Monoclinic Cr3P2O8 from first principles

The starting structure is Materials Project mp-1236914.

VASP relaxed the atoms and the lattice in PBE+U, with PBE PAW potentials (O, P, Cr_pv), a 520 eV cutoff, Gaussian smearing of 0.05 eV, U = 3.7 eV on Cr d and 6×3×4 k-points along the computed cell's own vectors. r2SCAN was run once at that geometry, with no U, from the same starting spins. Its potential for Cr has the 3p shell in the core. The spins are collinear and spin–orbit coupling is left out, so no moment has an orbital part. An atom's moment is the part within a sphere round it, so the atoms' moments needn't add up to the cell's. In a test, such moments on V to Ni lay typically 0.2 to 0.4 μB from measured ordered moments. In a test, a search of spin orders like the one below ended with antiparallel spins for three in four known antiferromagnets, and with parallel ones for seven in eight ferromagnets.

Computing times, on virtual CPUs of a shared Intel Xeon server
Method | k-points | Work | Runs | Total CPU time
PBE+U (VASP) | 6×3×4 | 1 cell of 26 atoms, relaxed | 6 | 4.4 h
r2SCAN (VASP) | 6×3×4 | 1 cell of 26 atoms, fixed geometry | 1 | 80 min
A total includes any relaxation, mostly from another method's geometry, and further runs for band edges, spin states, other properties or references, whose cells and meshes can differ.

The PBE+U formation energy is against the pure elements, each relaxed by the same method but with no U on Cr. It includes the fitted corrections of Wang et al. (2021) that the Materials Project uses: −0.687 eV for each O and −1.999 eV for each Cr. In a test on known compounds, such values lay typically 0.05 eV per atom from measured enthalpies, and over 0.18 in one case of ten. It doesn't show whether the crystal is stable against other compounds.

The crystal is monoclinic (P21/c). Its 26-atom cell in POSCAR format:
Cr3P2O8
1.0
5.0523 0 -0.0222
0 9.6768 0
-4.8931 0 6.6145
O P Cr
16 4 6
Direct
0.6823 0.1749 0.8815
0.6823 0.3251 0.3815
0.3177 0.8251 0.1185
0.3177 0.6749 0.6185
0.3799 0.1166 0.0344
0.3799 0.3834 0.5344
0.6201 0.8834 0.9656
0.6201 0.6166 0.4656
0.0959 0.0835 0.6605
0.0959 0.4165 0.1605
0.9041 0.9165 0.3395
0.9041 0.5835 0.8395
0.2174 0.3287 0.8115
0.2174 0.1713 0.3115
0.7826 0.6713 0.1885
0.7826 0.8287 0.6885
0.3394 0.1803 0.8452
0.3394 0.3197 0.3452
0.6606 0.8197 0.1548
0.6606 0.6803 0.6548
0.7969 0.3754 0.8456
0.7969 0.1246 0.3456
0.2031 0.6246 0.1544
0.2031 0.8754 0.6544
0 0 0
0 0.5 0.5

Spin moments in μB, in the same order of atoms:
PBE+U: 0.01 0.01 0.01 0.01 0.00 0.00 0.00 0.00 −0.02 −0.02 −0.02 −0.02 0.02 0.02 0.02 0.02 0.01 0.01 0.01 0.01 3.77 3.77 3.77 3.77 −3.77 −3.77
r2SCAN: 0.01 0.01 0.01 0.01 0.00 0.00 0.00 0.00 −0.02 −0.02 −0.02 −0.02 0.02 0.02 0.02 0.02 0.01 0.01 0.01 0.01 3.74 3.74 3.74 3.74 −3.74 −3.74

Property | Method and value
Net spin moment of the 26-atom cell | PBE+U gives 8.00 μB, r2SCAN gives 8.00 μB
Formation energy | PBE+U gives −2.475 eV/atom
Volume | PBE+U gives 12.40 Å³ per atom

In PBE+U the state given has antiparallel spins that don't cancel, and a gap at the computed k-points. Its spins started with sizes of 4 μB on Cr. The crystal was first relaxed from a start with parallel spins, and two other patterns of signs were then tried at that geometry. The lower lay 10 meV per atom of Cr below the first state, so it was relaxed in its turn and is the one given. The first had parallel spins, with a net moment of 24.00 μB for this cell. So small a difference leaves the true order open. The relaxation kept the symmetry of the atoms and their starting spins. Any distortions of under 0.02 Å were then averaged out.